Relaxed structures: Li2LuCl5

A uniaxial stress strained Li2LuCl5 along [110]. Positive strain is tensile. Indices refer to the conventional cell of the ordered crystal (I4/m). The atoms and the rest of the lattice relaxed, so that the only stress is the imposed one.

Li2LuCl5 (I4/m), -0.75% uniaxial strain along [110], relaxed in LDA (VASP):
{"group": "C2/m", "cell": {"a": 11.323, "b": 5.234, "c": 8.042, "beta": 134.62}, "sites": [["Cl", "2b", 0, 0.5, 0], ["Cl", "4i", 0.1076, 0, 0.8108], ["Cl", "4i", 0.2055, 0.5, 0.5987], ["Li", "4h", 0, 0.2499, 0.5], ["Lu", "2a", 0, 0, 0]]}

Li2LuCl5 (I4/m), -1.5% uniaxial strain along [110], relaxed in LDA (VASP):
{"group": "C2/m", "cell": {"a": 11.237, "b": 5.237, "c": 8.016, "beta": 134.22}, "sites": [["Cl", "2b", 0, 0.5, 0], ["Cl", "4i", 0.1089, 0, 0.8107], ["Cl", "4i", 0.2064, 0.5, 0.5994], ["Li", "4h", 0, 0.2499, 0.5], ["Lu", "2a", 0, 0, 0]]}

Li2LuCl5 (I4/m), -2.25% uniaxial strain along [110], relaxed in LDA (VASP):
{"group": "C2/m", "cell": {"a": 11.151, "b": 5.24, "c": 7.992, "beta": 133.81}, "sites": [["Cl", "2b", 0, 0.5, 0], ["Cl", "4i", 0.11, 0, 0.8104], ["Cl", "4i", 0.2074, 0.5, 0.6002], ["Li", "4h", 0, 0.2498, 0.5], ["Lu", "2a", 0, 0, 0]]}

Li2LuCl5 (I4/m), -2.25% uniaxial strain along [110], other dimensions held, relaxed in LDA (VASP):
{"group": "C2/m", "cell": {"a": 11.152, "b": 5.231, "c": 7.977, "beta": 134.35}, "sites": [["Cl", "2b", 0, 0.5, 0], ["Cl", "4i", 0.1117, 0, 0.8129], ["Cl", "4i", 0.2054, 0.5, 0.595], ["Li", "4h", 0, 0.2495, 0.5], ["Lu", "2a", 0, 0, 0]]}
